Computed properties of Sc3In2AgSe8 (R3m)

Sc3In2AgSe8 was built from Sc5AgSe8 (F-43m) by replacing 40% of the Sc by Al in an ordered pattern, then replacing Al by In.

Method
The geometry is from HSE06 (420 eV cutoff) under symmetry constraints. Values from r2SCAN, the machine-learned potential MACE-MPA-0 and PBEsol follow a separate relaxation.

Computing times, on virtual CPUs of a shared Intel Xeon server
Method | k-points | One run
HSE06 | 2×2×2 | 1.9 min on 1 CPU
PBEsol | 4×4×4 | 78 s on 1 CPU
r2SCAN | 4×4×4 | 2.8 min on 1 CPU
DD-RSH-CAM+SOC | 3×3×3 | 8.4 min on 8 CPUs
MACE-MPA-0 | n/a | under 1 s on 1 CPU
One run is the wall time to compute the 14-atom cell from scratch, at fixed geometry with those k-points, plus any analysis of its bands, orbitals and charges, which differs between methods. One run of DD-RSH-CAM+SOC leaves out the run for its permittivity. Semilocal runs correct the energies, forces and stresses of HSE06 for a coarse k-mesh, and a single run's time leaves them out.

The HSE06 k-mesh is coarse, which can put its gap about 0.05 eV off.

Structure
data_Sc3In2AgSe8
_symmetry_space_group_name_H-M 'R3m'
_symmetry_Int_Tables_number 160
_cell_length_a 7.966
_cell_length_b 7.966
_cell_length_c 19.669
_cell_angle_alpha 90
_cell_angle_beta 90
_cell_angle_gamma 120
loop_
_atom_site_label
_atom_site_fract_x
_atom_site_fract_y
_atom_site_fract_z
In1 0 0 0.249
Sc1 0.5076 0.0151 0.1224
In2 0 0 0.6342
Se1 0.1802 0.3604 0.2052
Se2 0 0 0.3832
Se3 0.3491 0.1746 0.0471
Se4 0 0 0.864
Ag1 0 0 0.9953

Sc has 6 Se at 2.64 to 2.80 Å; Ag has 4 Se at 2.58 to 2.61 Å.

Properties
Property | HSE06 | r2SCAN | MACE-MPA-0 | PBEsol
Band gap (eV) | 0.80 | 0.40 | n/a | 0.04
Formation energy (eV/atom) | −1.302 | −1.319 | −1.115 | −1.093
Volume per atom (Å³) | 25.73 | 25.71 | 26.32 | 24.98
Bulk modulus (GPa) | n/a | n/a | 51 | 61
Harmonic-mean electron mass (m_e) | n/a | 0.145 | n/a | n/a
Harmonic-mean hole mass (m_e) | n/a | 0.54 | n/a | n/a
Shear modulus (GPa) | n/a | n/a | 15 | 17
Debye temperature from elasticity (K) | n/a | n/a | 194 | 209
Highest TO phonon at Γ (cm⁻¹) | 295 | 291 | 256 | 285

In HSE06 the gap is direct.

Stability
At 0 K, HSE06 finds no imaginary vibration at the zone centre.